Relaxed structures: Mg4LaY

In Mg4LaY, one Mg atom in 32 was replaced by Li, Ag or In. All runs used one cell of 48 atoms, in which the atoms and the lattice relaxed.

Mg4LaY (F-43m), relaxed in MS1 (VASP):
{"group": "F-43m", "cell": {"a": 8.674}, "sites": [["La", "4a", 0, 0, 0], ["Mg", "16e", 0.1248, 0.1248, 0.3752], ["Y", "4d", 0.25, 0.25, 0.75]]}

Li substituting for Mg in Mg4LaY (F-43m), 1 in 32, relaxed in r2SCAN (our DFT code):
{"group": "R3m", "cell": {"a": 12.262, "c": 29.945}, "sites": [["La", "3a", 0, 0, 0.5001], ["La", "3a", 0, 0, 0.9997], ["La", "9b", 0.1667, 0.3334, 0.8332], ["La", "9b", 0.1677, 0.3354, 0.3339], ["Li", "3a", 0, 0, 0.8122], ["Mg", "3a", 0, 0, 0.3123], ["Mg", "9b", 0.0826, 0.1653, 0.7303], ["Mg", "9b", 0.0831, 0.1662, 0.2293], ["Mg", "9b", 0.1663, 0.0832, 0.8948], ["Mg", "9b", 0.1667, 0.3334, 0.1457], ["Mg", "9b", 0.1668, 0.3336, 0.6457], ["Mg", "9b", 0.1671, 0.0836, 0.3957], ["Mg", "18c", 0.0003, 0.2501, 0.0626], ["Mg", "18c", 0.0005, 0.2505, 0.5625], ["Y", "3a", 0, 0, 0.1253], ["Y", "3a", 0, 0, 0.6247], ["Y", "9b", 0, 0.5, 0.6248], ["Y", "9b", 0.0039, 0.5019, 0.125]]}

Li substituting for Mg in Mg4LaY (F-43m), 1 in 32, relaxed in PBEsol (our DFT code):
{"group": "R3m", "cell": {"a": 12.129, "c": 29.586}, "sites": [["La", "3a", 0, 0, 0.5003], ["La", "3a", 0, 0, 0.9995], ["La", "9b", 0.1672, 0.3345, 0.8334], ["La", "9b", 0.1677, 0.3354, 0.3338], ["Li", "3a", 0, 0, 0.8122], ["Mg", "3a", 0, 0, 0.3124], ["Mg", "9b", 0.0826, 0.1653, 0.7307], ["Mg", "9b", 0.0832, 0.1663, 0.2294], ["Mg", "9b", 0.1662, 0.0831, 0.8944], ["Mg", "9b", 0.1667, 0.3334, 0.1457], ["Mg", "9b", 0.1668, 0.3336, 0.6457], ["Mg", "9b", 0.1672, 0.0836, 0.3957], ["Mg", "18c", 0.0003, 0.2501, 0.0626], ["Mg", "18c", 0.0005, 0.2505, 0.5625], ["Y", "3a", 0, 0, 0.1252], ["Y", "3a", 0, 0, 0.6249], ["Y", "9b", 0.0001, 0.5, 0.6248], ["Y", "9b", 0.0036, 0.5018, 0.1249]]}

Li substituting for Mg in Mg4LaY (F-43m), 1 in 32, relaxed in MS1 (VASP):
{"group": "R3m", "cell": {"a": 12.271, "c": 29.952}, "sites": [["La", "3a", 0, 0, 0.0005], ["La", "3a", 0, 0, 0.4997], ["La", "9b", 0.0014, 0.5007, 0.5], ["La", "9b", 0.0027, 0.5014, 0.9994], ["Li", "3a", 0, 0, 0.1879], ["Mg", "3a", 0, 0, 0.6876], ["Mg", "9b", 0.0002, 0.5001, 0.1876], ["Mg", "9b", 0.0003, 0.5002, 0.6876], ["Mg", "9b", 0.0829, 0.1658, 0.1056], ["Mg", "9b", 0.0835, 0.1669, 0.6044], ["Mg", "9b", 0.1655, 0.0827, 0.2695], ["Mg", "9b", 0.1666, 0.0833, 0.7706], ["Mg", "18c", 0.0832, 0.4162, 0.1042], ["Mg", "18c", 0.0835, 0.4167, 0.6041], ["Y", "3a", 0, 0, 0.3753], ["Y", "3a", 0, 0, 0.8748], ["Y", "9b", 0.1667, 0.3334, 0.7085], ["Y", "9b", 0.1684, 0.3368, 0.2085]]}

Li substituting for Mg in Mg4LaY (F-43m), 1 in 32, relaxed in HSE06 (our DFT code):
{"group": "R3m", "cell": {"a": 12.286, "c": 30.007}, "sites": [["La", "3a", 0, 0, 0.5002], ["La", "3a", 0, 0, 0.9997], ["La", "9b", 0.1668, 0.3336, 0.8331], ["La", "9b", 0.1681, 0.3362, 0.334], ["Li", "3a", 0, 0, 0.8122], ["Mg", "3a", 0, 0, 0.3124], ["Mg", "9b", 0.0827, 0.1654, 0.7304], ["Mg", "9b", 0.0832, 0.1663, 0.2294], ["Mg", "9b", 0.166, 0.083, 0.8946], ["Mg", "9b", 0.1667, 0.3334, 0.1457], ["Mg", "9b", 0.1669, 0.3338, 0.6457], ["Mg", "9b", 0.167, 0.0835, 0.3956], ["Mg", "18c", 0.0002, 0.25, 0.0626], ["Mg", "18c", 0.0004, 0.2506, 0.5625], ["Y", "3a", 0, 0, 0.1253], ["Y", "3a", 0, 0, 0.6246], ["Y", "9b", 0.0041, 0.502, 0.125], ["Y", "9b", 0.1667, 0.3334, 0.9581]]}

Ag substituting for Mg in Mg4LaY (F-43m), 1 in 32, relaxed in r2SCAN (our DFT code):
{"group": "R3m", "cell": {"a": 12.234, "c": 29.891}, "sites": [["Ag", "3a", 0, 0, 0.1874], ["La", "3a", 0, 0, 0.0007], ["La", "3a", 0, 0, 0.5003], ["La", "9b", 0.0019, 0.5009, 0.9995], ["La", "9b", 0.1689, 0.3377, 0.8337], ["Mg", "3a", 0, 0, 0.6877], ["Mg", "9b", 0, 0.5, 0.6877], ["Mg", "9b", 0.0822, 0.1645, 0.1063], ["Mg", "9b", 0.0836, 0.1672, 0.6042], ["Mg", "9b", 0.1634, 0.0817, 0.2682], ["Mg", "9b", 0.1662, 0.0831, 0.7709], ["Mg", "9b", 0.1669, 0.3337, 0.521], ["Mg", "18c", 0.0832, 0.4165, 0.6041], ["Mg", "18c", 0.0832, 0.4158, 0.1042], ["Y", "3a", 0, 0, 0.3749], ["Y", "3a", 0, 0, 0.8748], ["Y", "9b", 0.0002, 0.5001, 0.3753], ["Y", "9b", 0.0007, 0.5003, 0.8748]]}

Ag substituting for Mg in Mg4LaY (F-43m), 1 in 32, relaxed in PBEsol (our DFT code):
{"group": "R3m", "cell": {"a": 12.098, "c": 29.535}, "sites": [["Ag", "3a", 0, 0, 0.8125], ["La", "3a", 0, 0, 0.4997], ["La", "3a", 0, 0, 0.9992], ["La", "9b", 0.0033, 0.5016, 0.4996], ["La", "9b", 0.1675, 0.3351, 0.3339], ["Mg", "3a", 0, 0, 0.3124], ["Mg", "9b", 0.0003, 0.5001, 0.8123], ["Mg", "9b", 0.0818, 0.1636, 0.7321], ["Mg", "9b", 0.0832, 0.1664, 0.2292], ["Mg", "9b", 0.1645, 0.0823, 0.8933], ["Mg", "9b", 0.1667, 0.3333, 0.6457], ["Mg", "9b", 0.1672, 0.0836, 0.3958], ["Mg", "18c", 0, 0.2501, 0.0625], ["Mg", "18c", 0.0008, 0.2508, 0.5625], ["Y", "3a", 0, 0, 0.1252], ["Y", "3a", 0, 0, 0.6254], ["Y", "9b", 0.1667, 0.3334, 0.9579], ["Y", "9b", 0.1674, 0.3347, 0.4586]]}

Ag substituting for Mg in Mg4LaY (F-43m), 1 in 32, relaxed in MS1 (VASP):
{"group": "R3m", "cell": {"a": 12.24, "c": 29.892}, "sites": [["Ag", "3a", 0, 0, 0.1877], ["La", "3a", 0, 0, 0.0007], ["La", "3a", 0, 0, 0.5007], ["La", "9b", 0.0019, 0.5009, 0.9996], ["La", "9b", 0.1677, 0.3354, 0.8337], ["Mg", "3a", 0, 0, 0.6876], ["Mg", "9b", 0.0818, 0.1635, 0.107], ["Mg", "9b", 0.0835, 0.1669, 0.6042], ["Mg", "9b", 0.1637, 0.0819, 0.2676], ["Mg", "9b", 0.1668, 0.0834, 0.7707], ["Mg", "9b", 0.1668, 0.3336, 0.0209], ["Mg", "9b", 0.1668, 0.3336, 0.5209], ["Mg", "18c", 0.0002, 0.2504, 0.9375], ["Mg", "18c", 0.0833, 0.4156, 0.1042], ["Y", "3a", 0, 0, 0.3746], ["Y", "3a", 0, 0, 0.8748], ["Y", "9b", 0, 0.5, 0.3752], ["Y", "9b", 0.0021, 0.501, 0.8746]]}

Ag substituting for Mg in Mg4LaY (F-43m), 1 in 32, relaxed in HSE06 (our DFT code):
{"group": "R3m", "cell": {"a": 12.26, "c": 29.958}, "sites": [["Ag", "3a", 0, 0, 0.1874], ["La", "3a", 0, 0, 0.0007], ["La", "3a", 0, 0, 0.5004], ["La", "9b", 0.0022, 0.5011, 0.9995], ["La", "9b", 0.1686, 0.3371, 0.8337], ["Mg", "3a", 0, 0, 0.6877], ["Mg", "9b", 0.0001, 0.5, 0.6876], ["Mg", "9b", 0.0822, 0.1645, 0.1062], ["Mg", "9b", 0.0835, 0.167, 0.6043], ["Mg", "9b", 0.1638, 0.0819, 0.2683], ["Mg", "9b", 0.1663, 0.0832, 0.7708], ["Mg", "9b", 0.1668, 0.3337, 0.521], ["Mg", "18c", 0.0001, 0.2501, 0.9375], ["Mg", "18c", 0.0831, 0.4158, 0.1042], ["Y", "3a", 0, 0, 0.375], ["Y", "3a", 0, 0, 0.8747], ["Y", "9b", 0.0002, 0.5001, 0.8748], ["Y", "9b", 0.0004, 0.5002, 0.3752]]}

In substituting for Mg in Mg4LaY (F-43m), 1 in 32, relaxed in r2SCAN (our DFT code):
{"group": "R3m", "cell": {"a": 12.233, "c": 30.054}, "sites": [["In", "3a", 0, 0, 0.8124], ["La", "3a", 0, 0, 0.0005], ["La", "3a", 0, 0, 0.4995], ["La", "9b", 0.001, 0.5005, 0.9994], ["La", "9b", 0.0028, 0.5014, 0.5], ["Mg", "3a", 0, 0, 0.3123], ["Mg", "9b", 0.0002, 0.5001, 0.3123], ["Mg", "9b", 0.0002, 0.5001, 0.8123], ["Mg", "9b", 0.0827, 0.1653, 0.7293], ["Mg", "9b", 0.0831, 0.1662, 0.229], ["Mg", "9b", 0.166, 0.083, 0.8962], ["Mg", "9b", 0.1673, 0.0836, 0.396], ["Mg", "18c", 0.0011, 0.2508, 0.5624], ["Mg", "18c", 0.0828, 0.4161, 0.7294], ["Y", "3a", 0, 0, 0.1248], ["Y", "3a", 0, 0, 0.6253], ["Y", "9b", 0.0001, 0.5001, 0.6251], ["Y", "9b", 0.1694, 0.3388, 0.4585]]}

In substituting for Mg in Mg4LaY (F-43m), 1 in 32, relaxed in PBEsol (our DFT code):
{"group": "R3m", "cell": {"a": 12.098, "c": 29.721}, "sites": [["In", "3a", 0, 0, 0.8124], ["La", "3a", 0, 0, 0.0006], ["La", "3a", 0, 0, 0.4995], ["La", "9b", 0.0007, 0.5004, 0.9995], ["La", "9b", 0.0033, 0.5016, 0.4999], ["Mg", "3a", 0, 0, 0.3123], ["Mg", "9b", 0.0002, 0.5001, 0.8123], ["Mg", "9b", 0.0002, 0.5001, 0.3123], ["Mg", "9b", 0.0827, 0.1655, 0.7293], ["Mg", "9b", 0.0831, 0.1662, 0.2289], ["Mg", "9b", 0.166, 0.083, 0.8961], ["Mg", "9b", 0.1672, 0.0836, 0.3961], ["Mg", "18c", 0, 0.2505, 0.0627], ["Mg", "18c", 0.001, 0.2507, 0.5624], ["Y", "3a", 0, 0, 0.1247], ["Y", "3a", 0, 0, 0.6253], ["Y", "9b", 0.1667, 0.3334, 0.9584], ["Y", "9b", 0.1697, 0.3393, 0.4587]]}

In substituting for Mg in Mg4LaY (F-43m), 1 in 32, relaxed in MS1 (VASP):
{"group": "R3m", "cell": {"a": 12.242, "c": 30.066}, "sites": [["In", "3a", 0, 0, 0.8124], ["La", "3a", 0, 0, 0.0008], ["La", "3a", 0, 0, 0.4989], ["La", "9b", 0.0006, 0.5003, 0.9993], ["La", "9b", 0.0022, 0.5011, 0.5], ["Mg", "3a", 0, 0, 0.3124], ["Mg", "9b", 0.0001, 0.5001, 0.8124], ["Mg", "9b", 0.0005, 0.5003, 0.3125], ["Mg", "9b", 0.0828, 0.1656, 0.7296], ["Mg", "9b", 0.0833, 0.1667, 0.229], ["Mg", "9b", 0.1652, 0.0826, 0.896], ["Mg", "9b", 0.1669, 0.0835, 0.396], ["Mg", "18c", 0.0012, 0.251, 0.5623], ["Mg", "18c", 0.0828, 0.4158, 0.7293], ["Y", "3a", 0, 0, 0.1247], ["Y", "3a", 0, 0, 0.6253], ["Y", "9b", 0.0001, 0.5, 0.6251], ["Y", "9b", 0.1697, 0.3393, 0.4588]]}

In substituting for Mg in Mg4LaY (F-43m), 1 in 32, relaxed in HSE06 (our DFT code):
{"group": "R3m", "cell": {"a": 12.254, "c": 30.124}, "sites": [["In", "3a", 0, 0, 0.8124], ["La", "3a", 0, 0, 0.0009], ["La", "3a", 0, 0, 0.4991], ["La", "9b", 0.0011, 0.5005, 0.9992], ["La", "9b", 0.003, 0.5015, 0.5001], ["Mg", "3a", 0, 0, 0.3123], ["Mg", "9b", 0.0002, 0.5001, 0.8123], ["Mg", "9b", 0.0003, 0.5002, 0.3124], ["Mg", "9b", 0.0827, 0.1654, 0.7293], ["Mg", "9b", 0.0832, 0.1664, 0.2289], ["Mg", "9b", 0.1657, 0.0828, 0.8963], ["Mg", "9b", 0.1671, 0.0836, 0.396], ["Mg", "18c", 0.0011, 0.2509, 0.5624], ["Mg", "18c", 0.0827, 0.4158, 0.7294], ["Y", "3a", 0, 0, 0.1248], ["Y", "3a", 0, 0, 0.6252], ["Y", "9b", 0.0003, 0.5001, 0.6251], ["Y", "9b", 0.1698, 0.3396, 0.4586]]}
